Relaxed structures: WTe2

Sheets with different numbers of (0001) layers were taken from layered WTe2, stacked as in the bulk. Each sheet stands free in vacuum, and its atoms and in-plane lattice relaxed.

WTe2 (P63/mmc), relaxed in rev-vdW-DF2 (Quantum ESPRESSO):
{"group": "P6_3/mmc", "cell": {"a": 3.55, "c": 14.119}, "sites": [["Te", "4f", "1/3", "2/3", 0.6208], ["W", "2c", "1/3", "2/3", 0.25]]}

WTe2 (P63/mmc), relaxed in LDA (SIESTA):
{"group": "P6_3/mmc", "cell": {"a": 3.501, "c": 13.731}, "sites": [["Te", "4f", "1/3", "2/3", 0.6172], ["W", "2c", "1/3", "2/3", 0.25]]}

A sheet of WTe2 (P63/mmc), 1 layer, relaxed in rev-vdW-DF2 (Quantum ESPRESSO):
3
Lattice="3.5463 0 0 -1.7732 3.0712 0 0 0 16.6453" pbc="T T F"
Te 1.773 1.024 6.5
W 0 2.047 8.323
Te 1.773 1.024 10.145

A sheet of WTe2 (P63/mmc), 1 layer, relaxed in LDA (SIESTA):
3
Lattice="3.5001 0 0 -1.75 3.0311 0 0 0 16.6453" pbc="T T F"
Te 1.75 1.01 6.499
W 0 2.021 8.323
Te 1.75 1.01 10.146

A sheet of WTe2 (P63/mmc), 2 layers, relaxed in rev-vdW-DF2 (Quantum ESPRESSO):
6
Lattice="3.5475 0 0 -1.7737 3.0722 0 0 0 23.7028" pbc="T T F"
Te 1.774 1.024 6.493
W 0 2.048 8.314
Te 1.774 1.024 10.139
Te 0 2.048 13.563
W 1.774 1.024 15.389
Te 0 2.048 17.21

A sheet of WTe2 (P63/mmc), 2 layers, relaxed in LDA (SIESTA):
6
Lattice="3.5 0 0 -1.75 3.0311 0 0 0 23.7028" pbc="T T F"
Te 1.75 1.01 6.607
W 0 2.021 8.43
Te 1.75 1.01 10.253
Te 0 2.021 13.449
W 1.75 1.01 15.273
Te 0 2.021 17.096

A sheet of WTe2 (P63/mmc), 3 layers, relaxed in rev-vdW-DF2 (Quantum ESPRESSO):
9
Lattice="3.5476 0 0 -1.7738 3.0724 0 0 0 30.7604" pbc="T T F"
Te 1.774 1.024 6.486
W 0 2.048 8.307
Te 1.774 1.024 10.132
Te 0 2.048 13.556
W 1.774 1.024 15.38
Te 0 2.048 17.205
Te 1.774 1.024 20.628
W 0 2.048 22.453
Te 1.774 1.024 24.274

A sheet of WTe2 (P63/mmc), 3 layers, relaxed in LDA (SIESTA):
9
Lattice="3.4999 0 0 -1.7499 3.031 0 0 0 30.7604" pbc="T T F"
Te 1.75 1.01 6.702
W 0 2.021 8.525
Te 1.75 1.01 10.349
Te 0 2.021 13.557
W 1.75 1.01 15.38
Te 0 2.021 17.203
Te 1.75 1.01 20.412
W 0 2.021 22.235
Te 1.75 1.01 24.058
